Computed properties of Mn2Al2PbSn (P4mm)

This crystal was built from Mn2Al2PbGe (P4mm; itself made from MnAlGe by substitution) by replacing Ge by Sn.

Method
The geometry is from LDA (VASP, 500 eV cutoff) under symmetry constraints. Single-point runs followed with MS2 (VASP) and PW91 (GPAW). Values from the machine-learned potential MACE-MPA-0 follow a separate relaxation.

Computing times, on virtual CPUs of a shared server
Method | k-points | One run
LDA (VASP) | 9×9×6 | not given
PW91 (GPAW) | 9×9×6 | 2.3 min on 4 CPUs
MS2 (VASP) | 9×9×6 | not given
MACE-MPA-0 | n/a | under 1 s on 1 CPU
One run is the wall time to compute the 6-atom cell from scratch, at fixed geometry with those k-points, plus any analysis of its bands, orbitals and charges, which differs between methods.

The density of states is a broadened average over interpolated bands, and can be 20% or more from the value at the Fermi level itself. The formation energy's elemental references include antiferromagnetic fcc Mn. Bulk Mn2Al2PbSn was computed with parallel spins. At its relaxed geometry under LDA, the lower of two antiparallel starts ends within 15 meV per magnetic atom, so the true order is left open.

Structure
{"space_group": "P4mm (No. 99)", "abc_angstrom": [4.074, 4.074, 6.076], "angles": [90, 90, 90], "sites": [["Al", "1a", 0, 0, 0.7595], ["Al", "1b", 0.5, 0.5, 0.2396], ["Mn", "2c", 0, 0.5, 0.0048], ["Sn", "1a", 0, 0, 0.2966], ["Pb", "1b", 0.5, 0.5, 0.6946]]}

Properties
Property | Method and value
Formation energy (eV/atom) | LDA gives 0.056, MACE-MPA-0 gives 0.014
Spin moment per atom (μB) | LDA gives 0.51, MS2 gives 0.57, PW91 gives 0.55
Volume per atom (Å³) | LDA gives 16.81, MACE-MPA-0 gives 18.37
Bulk modulus (GPa) | MACE-MPA-0 gives 66
Density of states at E_F (states/eV per atom) | LDA gives 0.75, MS2 gives 0.32, PW91 gives 0.61

It has no band gap in LDA, and the states at the Fermi level are mainly Mn d.

Stability
At 0 K, MACE-MPA-0 finds no imaginary vibration in a supercell of 48 atoms. In LDA it is unstable against its elements.